Crystal record: FeCoAl2 (Pmc21)

This crystal was built from FeCoB2 (Pmc21; itself made from CoB by substitution) by replacing B by Al.

Method
Structure relaxed by PBE in the program GPAW. Relaxed separately: the machine-learned potential SevenNet-0.

Computing times, on virtual CPUs of a shared server
Method | k-points | One run
PBE (GPAW) | 10×7×6 | 2.2 min on 8 CPUs
SevenNet-0 | n/a | under 1 s on 1 CPU
One run is the wall time to compute the 8-atom cell from scratch, at fixed geometry with those k-points, plus any analysis of its bands, orbitals and charges, which differs between methods.

The cell's proportions changed by 48% as it relaxed. The density of states is a broadened average over interpolated bands, and can be 20% or more from the value at the Fermi level itself. Bulk FeCoAl2 was computed with parallel spins. At its relaxed geometry under PBE, the lower of two antiparallel starts ends within 15 meV per magnetic atom, so the true order is left open.

Structure
The crystal is orthorhombic, Pmc21 (No. 26), with a = 4.094 Å, b = 5.021 Å, c = 4.861 Å. Its sites are Al 2a (0, 0.334, 0.117), 2b (1/2, 0.077, 0.870); Fe 2b (1/2, 0.432, 0.406); Co 2a (0, 0.166, 0.606).

Properties
Property | Method and value
Formation energy (eV/atom) | PBE gives −0.289, SevenNet-0 gives −0.432
Spin moment per atom (μB) | PBE gives 0.58
Volume per atom (Å³) | PBE gives 12.49, SevenNet-0 gives 12.07
Density of states at E_F (states/eV per atom) | PBE gives 0.84

It has no band gap in PBE, and the states at the Fermi level are mainly Fe d and Co d.

Experiment
A sample of this composition has been made, with a cell that fits Pm-3m (Muralikrishna et al., 2020).

Stability
At 0 K, SevenNet-0 finds it unstable against strain.